CoPtAg2Al4 (P4mm)

CoPtAg2Al4 was built from CoPtNi2Al4 (P4mm; itself made from PtNi3Al4 by substitution) by replacing Ni by Ag.

Method
VASP relaxed the cell in PBEsol, with PBE PAW potentials (Al, Co, Ag, Pt), a 500 eV cutoff, Gaussian smearing of 0.1 eV. That geometry also served for the hybrid HSE06 (our DFT code).

Computing times, on virtual CPUs of a shared AMD EPYC server
Method | k-points | One run
PBEsol (VASP) | 13×13×3 | not given
MS0 (VASP) | 13×13×3 | not given
r2SCAN (our DFT code) | 13×13×3 | 88 s on 1 CPU
HSE06 (our DFT code) | 11×11×3 | 4.4 min on 8 CPUs
HSE03 (our DFT code) | 11×11×3 | 3.8 min on 8 CPUs
PBEsol+DMFT (w2dynamics) | 14×14×4 | not given
One run is the wall time to compute the 8-atom cell from scratch, at fixed geometry with those k-points, plus any analysis of its bands, orbitals and charges, which differs between methods. DMFT's k-points and times are for primitive cells, which can have fewer atoms, and one run covers its bands and all the iterations of its loop.

The orbital moments come from the runs for the magnetic anisotropy, which add spin-orbit coupling to each method's collinear density on a finer k-mesh than the one listed (in the first method, 22×22×5), with the spins along the crystal's main axis of symmetry. The element is Co. Such a moment is a mean over its atoms, is positive along an atom's spin, and counts only what lies near the atom, in a way that differs between programs. In tests, PBEsol's were about right for Ni, but 25 to 40% below the measured ones for Fe and Co. HSE06 tends to make a metal's bands too wide and its moments too large, so a GGA is often nearer to measurement. Bulk CoPtAg2Al4 was computed with parallel spins. At its relaxed geometry under PBEsol, one antiparallel start ends about 20 meV per magnetic atom higher, and no other order was tried.

Structure
The crystal is tetragonal (P4mm). Its primitive cell in POSCAR format:
CoPtAg2Al4
1.0
2.9225 0 0
0 2.9225 0
0 0 13.4694
Al Co Ag Pt
4 1 2 1
Direct
0 0 0.8972
0 0 0.1416
0 0 0.3425
0 0 0.6184
0.5 0.5 0.2455
0.5 0.5 0.4813
0.5 0.5 0.7554
0.5 0.5 0.018

Stability
At 0 K, PBEsol in our DFT code finds no imaginary vibration at the zone centre, though the machine-learned potential SevenNet-0 finds almost no stiffness against one strain.

Properties
Method | Formation energy (eV/atom) | Spin moment per atom (μB) | Volume per atom (Å³) | Orbital moment of the most magnetic element (μB)
PBEsol | −0.416 | 0.07 | 14.38 | 0.020
HSE06 | n/a | 0.13 | n/a | n/a

It has no band gap in PBEsol. It has none in HSE06 or HSE03 either. The force field EAM has no result, as it relaxes the crystal to another structure. Dynamical mean-field theory (PBEsol+DMFT in w2dynamics; U = 7.3 eV and J = 0.88 eV on Co d) describes the paramagnet at 600 K. Such results depend on U and J. The paramagnet is a Fermi liquid. It has a mass enhancement of 1.4 and no large unscreened d moment.